LuGa3Al2 (P-3m1)

LuGa3Al2 was built from YGa3Al2 (P-3m1) by replacing Y by Lu.

Structure relaxed by r2SCAN in our DFT code. Relaxed separately: PBEsol (our DFT code).

Computing times, on virtual CPUs of a shared AMD EPYC server
Method | k-points | One run
r2SCAN (our DFT code) | 9×9×6 | 42 s on 1 CPU
PBEsol (our DFT code) | 9×9×6 | 32 s on 1 CPU
MS2 (GPAW) | 9×9×6 | not given
r2SCAN-L (VASP) | 9×9×6 | not given
HSE06 (our DFT code) | 7×7×5 | 72 s on 2 CPUs
One run is the wall time to compute the 6-atom cell from scratch, at fixed geometry with those k-points, plus any analysis of its bands, orbitals and charges, which differs between methods.

The plasma energy is the unscreened one, from the bands' slopes on the Fermi surface, which was sampled on a fine grid of its own, and not on the k-mesh. It is not the plasmon's energy, which is shifted by transitions between bands. Among metals that have been measured, Drude fits to optical data mostly come within 10% of such values for simple and noble metals. They are up to about 40% lower for transition metals and their compounds, and lower still for strongly correlated ones. The mean over directions is a root mean square. The resistivity is only the part that phonons cause in a perfect, ordered crystal, by the Boltzmann equation with harmonic phonons and no thermal expansion. In tests, half of 74 compounds measured 1.1 to 2 times r2SCAN's value, or 1.2 to 2.1 times PBEsol's, in part from their defects. A quarter measured more, carbides often several times as much, and a few about a third less than was computed. The mean over directions is the inverse of the mean conductivity, and is near a polycrystal's value.

The crystal is trigonal (P-3m1). Its primitive cell in POSCAR format:
LuGa3Al2
1.0
4.4974 0 0
-2.2487 3.8949 0
0 0 6.093
Al Ga Lu
2 3 1
Direct
0.3333 0.6667 0.6992
0.6667 0.3333 0.3008
0 0 0.5
0.3333 0.6667 0.2499
0.6667 0.3333 0.7501
0 0 0

Formation energy (eV/atom): r2SCAN gives −0.275, PBEsol gives −0.297
Volume per atom (Å³): r2SCAN gives 17.79, PBEsol gives 17.62
Resistivity from phonons at 300 K (mean over directions), in μΩ cm: r2SCAN gives 15.0, PBEsol gives 16.0
Drude plasma energy (mean over directions), in eV: r2SCAN gives 4.85, PBEsol gives 4.67

It has no band gap in r2SCAN. It has none in HSE06 either. With a finer grid through the Fermi surface, r2SCAN gives a Drude plasma energy (mean over directions) of 4.73 eV.

At 0 K, r2SCAN finds no imaginary vibration in a supercell of 108 atoms, though the machine-learned potential MACE-MPA-0 finds it unstable, with imaginary vibration in a supercell of 48 atoms (down to 37i cm⁻¹).